Relaxed structures: Hf5TiC6

In Hf5TiC6, one Hf atom in 20 (site 3 of 3) was replaced by Sc, V or Mn. All runs used one cell of 48 atoms, in which the atoms and the lattice relaxed.

Hf5TiC6 (P-3m1), relaxed in r2SCAN:
{"group": "P-3m1", "cell": {"a": 3.25, "c": 15.886}, "sites": [["C", "2c", 0, 0, 0.246], ["C", "2d", "1/3", "2/3", 0.4153], ["C", "2d", "1/3", "2/3", 0.9229], ["Hf", "1b", 0, 0, 0.5], ["Hf", "2d", "1/3", "2/3", 0.161], ["Hf", "2d", "1/3", "2/3", 0.6695], ["Ti", "1a", 0, 0, 0]]}

Hf5TiC6 (P-3m1), relaxed in PBEsol:
{"group": "P-3m1", "cell": {"a": 3.227, "c": 15.767}, "sites": [["C", "2c", 0, 0, 0.2457], ["C", "2d", "1/3", "2/3", 0.0766], ["C", "2d", "1/3", "2/3", 0.5848], ["Hf", "1b", 0, 0, 0.5], ["Hf", "2d", "1/3", "2/3", 0.3304], ["Hf", "2d", "1/3", "2/3", 0.8392], ["Ti", "1a", 0, 0, 0]]}

Sc substituting for Hf (site 3 of 3) in Hf5TiC6 (P-3m1), 1 in 20, relaxed in r2SCAN:
{"group": "P-3m1", "cell": {"a": 6.504, "c": 15.87}, "sites": [["C", "2c", 0, 0, 0.2459], ["C", "2d", "1/3", "2/3", 0.0769], ["C", "2d", "1/3", "2/3", 0.5846], ["C", "6i", 0.0005, 0.5002, 0.7545], ["C", "6i", 0.1666, 0.3332, 0.9231], ["C", "6i", 0.168, 0.336, 0.4144], ["Hf", "2d", "1/3", "2/3", 0.3307], ["Hf", "2d", "1/3", "2/3", 0.8385], ["Hf", "3f", 0, 0.5, 0.5], ["Hf", "6i", 0.1662, 0.3324, 0.6687], ["Hf", "6i", 0.1667, 0.3333, 0.1613], ["Sc", "1b", 0, 0, 0.5], ["Ti", "1a", 0, 0, 0], ["Ti", "3e", 0, 0.5, 0]]}

Sc substituting for Hf (site 3 of 3) in Hf5TiC6 (P-3m1), 1 in 20, relaxed in PBEsol:
{"group": "P-3m1", "cell": {"a": 6.455, "c": 15.751}, "sites": [["C", "2c", 0, 0, 0.2457], ["C", "2d", "1/3", "2/3", 0.0765], ["C", "2d", "1/3", "2/3", 0.5847], ["C", "6i", 0.0004, 0.5002, 0.7545], ["C", "6i", 0.1666, 0.3333, 0.9235], ["C", "6i", 0.1677, 0.3354, 0.4146], ["Hf", "2d", "1/3", "2/3", 0.3305], ["Hf", "2d", "1/3", "2/3", 0.8388], ["Hf", "3f", 0, 0.5, 0.5], ["Hf", "6i", 0.1663, 0.3325, 0.6689], ["Hf", "6i", 0.1666, 0.3333, 0.161], ["Sc", "1b", 0, 0, 0.5], ["Ti", "1a", 0, 0, 0], ["Ti", "3e", 0, 0.5, 0]]}

V substituting for Hf (site 3 of 3) in Hf5TiC6 (P-3m1), 1 in 20, relaxed in r2SCAN:
{"group": "P-3m1", "cell": {"a": 6.474, "c": 15.822}, "sites": [["C", "2c", 0, 0, 0.2475], ["C", "2d", "1/3", "2/3", 0.0775], ["C", "2d", "1/3", "2/3", 0.5836], ["C", "6i", 0.0008, 0.5004, 0.2477], ["C", "6i", 0.162, 0.3239, 0.4186], ["C", "6i", 0.1667, 0.3333, 0.9225], ["Hf", "2d", "1/3", "2/3", 0.3321], ["Hf", "2d", "1/3", "2/3", 0.8381], ["Hf", "3f", 0, 0.5, 0.5], ["Hf", "6i", 0.1659, 0.3318, 0.6681], ["Hf", "6i", 0.1667, 0.3335, 0.1615], ["Ti", "1a", 0, 0, 0], ["Ti", "3e", 0, 0.5, 0], ["V", "1b", 0, 0, 0.5]]}

V substituting for Hf (site 3 of 3) in Hf5TiC6 (P-3m1), 1 in 20, relaxed in PBEsol:
{"group": "P-3m1", "cell": {"a": 6.427, "c": 15.705}, "sites": [["C", "2c", 0, 0, 0.2473], ["C", "2d", "1/3", "2/3", 0.0771], ["C", "2d", "1/3", "2/3", 0.5837], ["C", "6i", 0.0007, 0.5004, 0.2475], ["C", "6i", 0.1617, 0.3234, 0.4187], ["C", "6i", 0.1667, 0.3333, 0.923], ["Hf", "2d", "1/3", "2/3", 0.3324], ["Hf", "2d", "1/3", "2/3", 0.8383], ["Hf", "3f", 0, 0.5, 0.5], ["Hf", "6i", 0.1659, 0.3319, 0.6682], ["Hf", "6i", 0.1668, 0.3335, 0.1614], ["Ti", "1a", 0, 0, 0], ["Ti", "3e", 0, 0.5, 0], ["V", "1b", 0, 0, 0.5]]}

Mn substituting for Hf (site 3 of 3) in Hf5TiC6 (P-3m1), 1 in 20, spin-polarized, relaxed in r2SCAN:
{"group": "P-3m1", "cell": {"a": 6.479, "c": 15.834}, "sites": [["C", "2c", 0, 0, 0.2472], ["C", "2d", "1/3", "2/3", 0.0773], ["C", "2d", "1/3", "2/3", 0.5838], ["C", "6i", 0.0012, 0.5006, 0.2474], ["C", "6i", 0.1635, 0.3271, 0.4175], ["C", "6i", 0.1667, 0.3333, 0.9225], ["Hf", "2d", "1/3", "2/3", 0.3319], ["Hf", "2d", "1/3", "2/3", 0.838], ["Hf", "3f", 0, 0.5, 0.5], ["Hf", "6i", 0.1657, 0.3315, 0.6678], ["Hf", "6i", 0.1666, 0.3332, 0.1616], ["Mn", "1b", 0, 0, 0.5], ["Ti", "1a", 0, 0, 0], ["Ti", "3e", 0, 0.5, 0]]}

Mn substituting for Hf (site 3 of 3) in Hf5TiC6 (P-3m1), 1 in 20, spin-polarized, relaxed in PBEsol:
{"group": "P-3m1", "cell": {"a": 6.428, "c": 15.709}, "sites": [["C", "2c", 0, 0, 0.2472], ["C", "2d", "1/3", "2/3", 0.077], ["C", "2d", "1/3", "2/3", 0.5837], ["C", "6i", 0.001, 0.5005, 0.2474], ["C", "6i", 0.1626, 0.3252, 0.4181], ["C", "6i", 0.1666, 0.3333, 0.9229], ["Hf", "2d", "1/3", "2/3", 0.3327], ["Hf", "2d", "1/3", "2/3", 0.8381], ["Hf", "3f", 0, 0.5, 0.5], ["Hf", "6i", 0.1658, 0.3315, 0.6678], ["Hf", "6i", 0.1667, 0.3333, 0.1615], ["Mn", "1b", 0, 0, 0.5], ["Ti", "1a", 0, 0, 0], ["Ti", "3e", 0, 0.5, 0]]}
